Relaxed structures: InGaN2

In InGaN2, every In atom was replaced by Al or Sc. Each began in the structure of InGaN2, and the atoms and the lattice relaxed within its symmetry.

InGaN2 (R-3m), relaxed in PBEsol (GPAW):
{"group": "R-3m", "cell": {"a": 3.141, "c": 15.452}, "sites": [["Ga", "3a", 0, 0, 0], ["In", "3b", 0, 0, 0.5], ["N", "6c", 0, 0, 0.2572]]}

InGaN2 (R-3m), relaxed in r2SCAN+rVV10 (VASP):
{"group": "R-3m", "cell": {"a": 3.136, "c": 15.446}, "sites": [["Ga", "3a", 0, 0, 0], ["In", "3b", 0, 0, 0.5], ["N", "6c", 0, 0, 0.2578]]}

InGaN2 (R-3m), relaxed in rev-vdW-DF2 (CP2K):
{"group": "R-3m", "cell": {"a": 3.182, "c": 15.668}, "sites": [["Ga", "3a", 0, 0, 0], ["In", "3b", 0, 0, 0.5], ["N", "6c", 0, 0, 0.2581]]}

AlGaN2 (R-3m), relaxed in PBE (VASP):
{"group": "R-3m", "cell": {"a": 2.951, "c": 14.465}, "sites": [["Al", "3b", 0, 0, 0.5], ["Ga", "3a", 0, 0, 0], ["N", "6c", 0, 0, 0.2461]]}

ScGaN2 (R-3m), relaxed in PBE (VASP):
{"group": "R-3m", "cell": {"a": 3.142, "c": 14.95}, "sites": [["Ga", "3a", 0, 0, 0], ["N", "6c", 0, 0, 0.2529], ["Sc", "3b", 0, 0, 0.5]]}

ScGaN2 (R-3m), relaxed in rev-vdW-DF2 (CP2K):
{"group": "R-3m", "cell": {"a": 3.135, "c": 14.884}, "sites": [["Ga", "3a", 0, 0, 0], ["N", "6c", 0, 0, 0.2524], ["Sc", "3b", 0, 0, 0.5]]}

ScGaN2 (R-3m), held on the lattice of InGaN2, relaxed in PBE (VASP):
{"group": "R-3m", "cell": {"a": 3.177, "c": 15.638}, "sites": [["Ga", "3a", 0, 0, 0], ["N", "6c", 0, 0, 0.2526], ["Sc", "3b", 0, 0, 0.5]]}
